Relaxed structures: MgCdS2

One point defect at a time was put into MgCdS2: Cd-on-Mg antisite; Mg-on-Cd antisite; Cd interstitial. The perfect cell has 32 atoms. Its lattice was held, and the atoms relaxed.

A neutral Cd-on-Mg antisite in MgCdS2 (Pmc21), 32-atom cell, relaxed in HSE06:
32
Lattice="0 7.0793 6.6286 0 -7.0793 6.6286 8.1989 0 6.6286" pbc="T T T"
Mg 0 -2.353 3.345
Cd 2.064 1.187 3.292
S 2.058 -1.232 4.076
S 0 2.418 4.098
Mg 0 -4.712 6.635
Cd 2.063 -1.214 6.625
Cd 6.138 -1.184 6.622
Cd 0 2.366 6.634
Mg 4.103 2.367 6.634
S 2.051 -5.836 7.372
S 2.108 1.194 7.421
S 6.148 1.243 7.372
S 0 -2.416 7.481
S 4.11 -2.429 7.501
S 0 4.736 7.528
Mg 0 -2.352 9.931
Cd 6.135 1.187 9.92
Mg 4.098 -2.366 9.951
Cd 2.056 1.195 9.968
Mg 4.101 4.714 9.951
S 2.048 -1.24 10.702
S 6.141 -1.232 10.705
S 6.15 5.839 10.702
S 4.091 -4.655 10.815
S 0 2.424 10.809
S 4.107 2.425 10.815
Cd 2.061 -1.184 13.25
Cd 6.136 -1.214 13.253
Mg 4.096 2.367 13.262
S 6.09 1.194 14.049
S 4.089 -2.429 14.13
Cd 6.143 1.195 16.596

A neutral Cd-on-Mg antisite in MgCdS2 (Pmc21), 32-atom cell, relaxed in PBEsol:
32
Lattice="0 7.0254 6.5884 0 -7.0254 6.5884 8.1561 0 6.5884" pbc="T T T"
Mg 0 -2.334 3.322
Cd 2.052 1.177 3.274
S 2.045 -1.214 4.06
S 0 2.389 4.075
Mg 0 -4.685 6.598
Cd 2.048 -1.201 6.583
Cd 6.107 -1.176 6.581
Cd 0 2.344 6.59
Mg 4.077 2.343 6.593
S 2.043 -5.803 7.339
S 6.113 1.222 7.339
S 0 -2.389 7.431
S 4.087 -2.397 7.446
S 2.083 1.181 7.381
S 0 4.698 7.467
Mg 0 -2.328 9.876
Mg 4.077 -2.341 9.89
Cd 2.042 1.186 9.904
Cd 6.104 1.177 9.862
Mg 4.079 4.685 9.89
S 2.039 -1.22 10.647
S 6.111 -1.214 10.649
S 6.117 5.806 10.647
S 4.071 -4.631 10.739
S 0 2.393 10.738
S 4.085 2.395 10.739
Cd 2.049 -1.176 13.169
Cd 6.108 -1.201 13.172
Mg 4.079 2.343 13.181
S 4.07 -2.397 14.034
S 6.074 1.181 13.969
Cd 6.114 1.186 16.492

A neutral Cd-on-Mg antisite in MgCdS2 (Pmc21), 32-atom cell, relaxed in r2SCAN:
32
Lattice="0 7.073 6.6266 0 -7.073 6.6266 8.1904 0 6.6266" pbc="T T T"
Mg 0 -2.35 3.343
Cd 2.062 1.185 3.29
S 2.056 -1.232 4.075
S 0 2.417 4.097
Mg 0 -4.709 6.632
Cd 2.06 -1.211 6.622
Cd 6.131 -1.183 6.618
Cd 0 2.362 6.633
Mg 4.099 2.365 6.631
S 2.048 -5.831 7.369
S 2.108 1.193 7.419
S 6.142 1.242 7.369
S 0 -2.415 7.482
S 4.106 -2.428 7.501
S 0 4.732 7.527
Mg 4.094 -2.363 9.947
Mg 0 -2.349 9.929
Cd 6.128 1.185 9.917
Mg 4.097 4.71 9.947
Cd 2.053 1.193 9.965
S 2.046 -1.24 10.698
S 6.134 -1.232 10.701
S 6.144 5.833 10.698
S 4.087 -4.649 10.813
S 0 2.424 10.807
S 4.104 2.424 10.813
Cd 2.06 -1.183 13.245
Cd 6.131 -1.211 13.249
Mg 4.091 2.365 13.257
S 6.083 1.193 14.046
S 4.085 -2.428 14.128
Cd 6.137 1.193 16.592

A neutral Mg-on-Cd antisite in MgCdS2 (Pmc21), 32-atom cell, relaxed in HSE06:
32
Lattice="0 7.0793 6.6286 0 -7.0793 6.6286 8.1989 0 6.6286" pbc="T T T"
Mg 0.007 -2.357 3.323
Mg 2.05 1.192 3.319
S 2.05 -1.168 4.039
S 0.061 2.382 4.148
Cd 2.05 -1.187 6.601
Cd 6.147 -1.198 6.626
Mg 0.005 2.362 6.611
Mg 4.095 2.362 6.611
Mg 0.012 -4.721 6.655
S 2.05 1.237 7.386
S 6.144 1.237 7.382
S 2.05 -5.844 7.472
S 0.009 -2.416 7.493
S 4.091 -2.416 7.493
Cd 2.05 1.199 9.94
Cd 6.156 1.2 9.943
Mg 0.012 -2.377 9.953
Mg 4.087 -2.377 9.953
Mg 4.092 4.723 9.951
S 2.05 -1.227 10.718
S 6.142 -1.24 10.697
S 6.156 5.839 10.697
S 4.038 -4.697 10.776
S 4.101 2.426 10.823
Cd 2.05 -1.181 13.277
Cd 6.151 -1.198 13.255
Mg 4.088 2.359 13.284
S 6.154 1.237 14.01
S 4.101 -2.428 14.121
S 8.197 4.651 14.121
Cd 6.142 1.2 16.572
S 8.198 2.426 17.452

A neutral Mg-on-Cd antisite in MgCdS2 (Pmc21), 32-atom cell, relaxed in PBEsol:
32
Lattice="0 7.0254 6.5884 0 -7.0254 6.5884 8.1561 0 6.5884" pbc="T T T"
Mg 0.006 -2.338 3.304
Mg 2.039 1.179 3.302
S 2.039 -1.165 4.029
S 0.05 2.362 4.118
Mg 0.012 -4.692 6.611
Cd 2.039 -1.18 6.563
Cd 6.115 -1.187 6.585
Mg 0.002 2.34 6.574
Mg 4.076 2.34 6.574
S 2.039 1.218 7.348
S 6.114 1.218 7.348
S 2.039 -5.81 7.426
S 0.007 -2.388 7.439
S 4.071 -2.388 7.439
Mg 0.008 -2.348 9.894
Mg 4.07 -2.348 9.894
Cd 2.039 1.188 9.875
Cd 6.124 1.191 9.882
Mg 4.072 4.688 9.892
S 6.114 -1.218 10.643
S 6.12 5.807 10.643
S 4.028 -4.663 10.707
S 2.039 -1.208 10.661
S 4.079 2.392 10.746
Cd 2.039 -1.171 13.192
Cd 6.119 -1.187 13.174
Mg 4.066 2.334 13.2
S 6.121 1.218 13.937
S 4.079 -2.397 14.027
S 8.155 4.629 14.027
Cd 6.11 1.191 16.47
S 8.155 2.392 17.334

A neutral Mg-on-Cd antisite in MgCdS2 (Pmc21), 32-atom cell, relaxed in r2SCAN:
32
Lattice="0 7.073 6.6266 0 -7.073 6.6266 8.1904 0 6.6266" pbc="T T T"
Mg 0.008 -2.354 3.321
Mg 2.048 1.191 3.317
S 2.048 -1.166 4.037
S 0.061 2.38 4.147
Cd 2.048 -1.186 6.598
Cd 6.141 -1.195 6.624
Mg 0.005 2.359 6.608
Mg 4.091 2.359 6.608
Mg 0.012 -4.718 6.652
S 2.048 1.237 7.384
S 6.138 1.237 7.38
S 2.048 -5.838 7.471
S 0.009 -2.415 7.493
S 4.087 -2.415 7.493
Cd 2.048 1.196 9.936
Cd 6.147 1.199 9.941
Mg 4.087 4.719 9.948
Mg 0.011 -2.374 9.95
Mg 4.084 -2.374 9.95
S 2.048 -1.228 10.714
S 6.137 -1.24 10.693
S 6.149 5.833 10.693
S 4.034 -4.693 10.774
S 0 2.425 10.822
S 4.095 2.425 10.822
Cd 2.048 -1.178 13.272
Cd 6.144 -1.195 13.251
Mg 4.083 2.356 13.279
S 6.148 1.237 14.006
S 4.096 -2.428 14.118
S 8.189 4.645 14.118
Cd 6.138 1.199 16.567

A neutral Cd interstitial in MgCdS2 (Pmc21), 32-atom cell, relaxed in HSE06:
33
Lattice="0 7.0793 6.6286 0 -7.0793 6.6286 8.1989 0 6.6286" pbc="T T T"
Cd 2.067 1.268 3.329
Mg 0.073 -2.329 3.786
S 2.177 -1.125 4.154
S 0.04 2.614 4.184
Cd 2.232 -1.123 6.678
Mg 4.123 2.245 6.685
Mg 0.032 2.555 6.703
S 0.115 -2.461 7.165
S 2.083 -5.808 7.425
S 2.017 1.272 7.425
Cd 6.149 -1.362 7.466
S 6.149 1.187 7.57
S 3.874 -2.458 7.99
S 0.226 4.621 7.99
Mg 0.167 -2.297 9.57
Mg 3.932 4.782 9.57
Cd 2.032 1.268 9.958
Cd 6.149 1.281 10.122
Mg 4.026 -2.329 10.414
S 1.923 -1.125 10.783
S 6.149 -1.144 10.829
S 4.059 2.614 10.813
S 4.139 -4.721 10.895
Cd 6.149 4.438 11.766
Mg 8.175 -4.834 13.314
Cd 1.867 -1.123 13.307
Mg 4.068 2.555 13.332
Cd 6.149 -1.119 13.468
S 3.984 -2.461 13.793
S 6.149 1.413 13.872
S 6.149 -1.191 16.284
Cd 6.149 1.341 16.424
S 8.16 2.358 17.524

A neutral Cd interstitial in MgCdS2 (Pmc21), 32-atom cell, relaxed in PBEsol:
33
Lattice="0 7.0254 6.5884 0 -7.0254 6.5884 8.1561 0 6.5884" pbc="T T T"
Cd 2.054 1.26 3.304
Mg 0.087 -2.308 3.854
S 2.197 -1.104 4.14
S 0.052 2.598 4.139
Cd 2.257 -1.106 6.642
Mg 4.107 2.195 6.642
Mg 0.028 2.559 6.645
S 0.123 -2.436 7.047
S 2.086 -5.766 7.382
S 1.992 1.26 7.382
Cd 6.117 -1.391 7.521
S 6.117 1.143 7.541
S 3.843 -2.437 7.988
S 0.235 4.588 7.988
Mg 0.17 -2.284 9.467
Mg 3.908 4.741 9.467
Cd 2.024 1.26 9.893
Cd 6.117 1.307 10.074
Mg 3.991 -2.308 10.442
S 1.881 -1.104 10.728
S 4.026 2.598 10.727
S 4.13 -4.715 10.815
S 6.117 -1.109 10.753
Cd 6.117 4.444 11.722
Mg 8.127 -4.831 13.23
Cd 1.821 -1.106 13.23
Mg 4.05 2.559 13.233
Cd 6.117 -1.106 13.373
S 3.956 -2.436 13.635
S 6.117 1.398 13.76
S 6.117 -1.188 16.165
Cd 6.117 1.328 16.285
S 8.105 2.311 17.403

A neutral Cd interstitial in MgCdS2 (Pmc21), 32-atom cell, relaxed in r2SCAN:
33
Lattice="0 7.073 6.6266 0 -7.073 6.6266 8.1904 0 6.6266" pbc="T T T"
Cd 2.059 1.272 3.328
Mg 0.076 -2.33 3.805
S 2.18 -1.12 4.152
S 0.042 2.628 4.184
Cd 2.252 -1.127 6.674
Mg 4.123 2.235 6.683
Mg 0.042 2.55 6.697
S 0.124 -2.463 7.147
S 2.08 -5.81 7.421
S 2.015 1.263 7.421
Cd 6.143 -1.365 7.473
S 6.143 1.187 7.581
S 3.869 -2.47 8.004
S 0.227 4.603 8.004
Mg 0.166 -2.288 9.554
Mg 3.929 4.785 9.554
Cd 2.037 1.272 9.955
Cd 6.143 1.287 10.136
Mg 4.019 -2.33 10.432
S 1.915 -1.12 10.778
S 6.143 -1.142 10.825
S 4.053 2.628 10.811
S 4.138 -4.726 10.893
Cd 6.143 4.455 11.773
Mg 8.163 -4.838 13.31
Cd 1.843 -1.127 13.301
Mg 4.053 2.55 13.323
Cd 6.143 -1.119 13.466
S 3.972 -2.463 13.774
S 6.143 1.419 13.844
S 6.143 -1.185 16.271
Cd 6.143 1.347 16.396
S 8.147 2.347 17.52
